InGaTe2H2 (Pmm2)

This crystal was modelled from YGaSe2H2 (Pmm2; itself made from YSeH by substitution) by replacing Se by Te, then replacing Y by In.

Method
Structure relaxed by PBEsol in the program VASP. Relaxed separately: the machine-learned potential PET-MAD-S 1.6.

Computing times, on virtual CPUs of a shared server
Method | k-points | One run
PBEsol (VASP) | 10×8×5 | 2.9 min on 1 CPU
PET-MAD-S 1.6 | n/a | under 1 s on 1 CPU
One run is the wall time to compute the 6-atom cell from scratch, at fixed geometry with those k-points, plus any analysis of its bands, orbitals and charges, which differs between methods.

A machine-learned potential finds that this structure, once disturbed, distorts and gains at least 152 meV per atom. The density of states is a broadened average over interpolated bands, and can be 20% or more from the value at the Fermi level itself.

Structure
The crystal is orthorhombic, Pmm2 (No. 25), with a = 3.213 Å, b = 4.220 Å, c = 8.364 Å. Its sites are H 1a (0, 0, 0.652), 1c (1/2, 0, 0.123); Ga 1a (0, 0, 0.030); Te 1d (1/2, 1/2, 0.840), 1b (0, 1/2, 0.324); In 1c (1/2, 0, 0.531).

Stability
At 0 K, PET-MAD-S 1.6 finds it unstable, with imaginary vibration at the zone centre (down to 120i cm⁻¹). In PBEsol it is unstable against its elements.

Properties
Method | Formation energy (eV/atom) | Volume per atom (Å³) | Density of states at E_F (states/eV per atom)
PBEsol | 0.128 | 18.90 | 0.27
PET-MAD-S 1.6 | 0.193 | 19.57 | n/a

It has no band gap in PBEsol, and the states at the Fermi level are mainly Te p and Ga s.